Monoclinic Rb4Au2O from first principles

The starting structure is a calculated one from the Alexandria database (agm005848563).

Our DFT code relaxed the cell in HSE06, with our DFT code's soft PAW datasets, plane waves to 420 eV, Gaussian smearing of 0.02 eV. That geometry also served for the hybrid HISS+SOC (our DFT code). A copy was also relaxed with r2SCAN (our DFT code) and the machine-learned potential SevenNet-l3i5.

Computing times, on virtual CPUs of a shared AMD EPYC server
Method | k-points | One run
HSE06 (our DFT code) | 6×6×3 | 50 s on 4 CPUs
HSE06 (VASP) | 4×4×2 | not given
r2SCAN (our DFT code) | 6×6×3 | 78 s on 1 CPU
mBEEF (VASP) | 6×6×3 | not given
r2SCAN+D3(BJ) (our DFT code) | 6×6×3 | 42 s on 1 CPU
HISS+SOC (our DFT code) | 4×4×2 | 2.3 min on 4 CPUs
SevenNet-l3i5 | n/a | under 1 s on 1 CPU
One run is the wall time to compute the 7-atom cell from scratch, at fixed geometry with those k-points, plus any analysis of its bands, orbitals and charges, which differs between methods. Semilocal runs correct the energies, forces and stresses of HSE06 (VASP) and HISS+SOC (our DFT code) for a coarse k-mesh, and a single run's time leaves them out.

HISS is a doubly range-separated hybrid on PBE, with exact exchange only at middle range.

data_Rb4Au2O
_symmetry_space_group_name_H-M 'C2/m'
_symmetry_Int_Tables_number 12
_cell_length_a 13.401
_cell_length_b 4.419
_cell_length_c 9.351
_cell_angle_alpha 90
_cell_angle_beta 118.38
_cell_angle_gamma 90
loop_
_atom_site_label
_atom_site_fract_x
_atom_site_fract_y
_atom_site_fract_z
O1 0 0 0
Rb1 0.07 0 0.321
Rb2 0.646 0 0.0512
Au1 0.3736 0 0.3565

Property | Method and value
Band gap (eV) | HSE06 gives 1.54, r2SCAN gives 0.80, HISS+SOC gives 1.65
Formation energy (eV/atom) | HSE06 gives −0.498, r2SCAN gives −0.634, SevenNet-l3i5 gives −0.596
Volume per atom (Å³) | HSE06 gives 34.79, r2SCAN gives 32.93, SevenNet-l3i5 gives 35.50
Bulk modulus (GPa) | SevenNet-l3i5 gives 12
Harmonic-mean electron mass (m_e) | r2SCAN gives 0.630
Harmonic-mean hole mass (m_e) | r2SCAN gives 7.97, HISS+SOC gives 1.36
Shear modulus (GPa) | SevenNet-l3i5 gives 7
Debye temperature from elasticity (K) | SevenNet-l3i5 gives 116
Highest TO phonon at Γ (cm⁻¹) | SevenNet-l3i5 gives 237

In HSE06 the gap is indirect; the valence edge is mainly O p and Au s; the conduction edge is mainly Au p and Rb s.

At 0 K, PBEsol in our DFT code finds no imaginary vibration at the zone centre.